Computed properties of Bi2Sb2S3Te3 (P2/m)

The starting structure is that of Bi2Te3 (R-3m), with 1/2 of the Bi replaced by Sb and 1/2 of the Te replaced by S in one ordered arrangement.

Method
We optimised the atoms and lattice with plane-wave r2SCAN+D3(BJ) in VASP, keeping the symmetry. We then ran the hybrid HSE06+D3(BJ) (VASP) on the result. For comparison we relaxed it with rev-vdW-DF2 (VASP).

Computing times, on virtual CPUs of a shared Intel Xeon server
Method | k-points | One run
r2SCAN+D3(BJ) (VASP) | 5×7×3 | not given
r2SCAN+D3(BJ) (GPAW) | 5×7×3 | 8.2 min on 8 CPUs
rev-vdW-DF2 (VASP) | 5×7×3 | not given
TPSS (VASP) | 5×7×3 | not given
MN15 (VASP) | 3×4×2 | not given
HSE06+D3(BJ) (VASP) | 3×4×2 | not given
One run is the wall time to compute the 10-atom cell from scratch, at fixed geometry with those k-points, plus any analysis of its bands, orbitals and charges, which differs between methods.

Spin-orbit coupling is left out of the properties listed below, though the crystal holds Bi, Sb and Te. The formation energy's elemental references include the S8 molecule.

Structure
{"space_group": "P2/m (No. 10)", "abc_angstrom": [7.044, 4.143, 10.298], "angles": [90, 97.78, 90], "sites": [["S", "2m", 0.2593, 0, 0.6841], ["S", "1a", 0, 0, 0], ["Sb", "2m", 0.3929, 0, 0.2062], ["Te", "2n", 0.2632, 0.5, 0.3805], ["Te", "1e", 0.5, 0.5, 0], ["Bi", "2n", 0.1102, 0.5, 0.8214]]}

Properties
Method | Band gap (eV) | Formation energy (eV/atom) | Volume per atom (Å³)
r2SCAN+D3(BJ) | 0.21 | −0.268 | 29.78
HSE06+D3(BJ) | 0.39 | n/a | n/a
rev-vdW-DF2 | 0.00 | −0.264 | 29.73

The r2SCAN+D3(BJ) gap is so narrow that the bands may be crossed or inverted. MN15 typically makes a semiconductor's gap 1.1 eV too wide. The hybrid MN15 in the program VASP disagrees on the band gap, giving 1.44 eV. BEEF-vdW in the program VASP disagrees on the volume per atom, giving 32.40 Å³.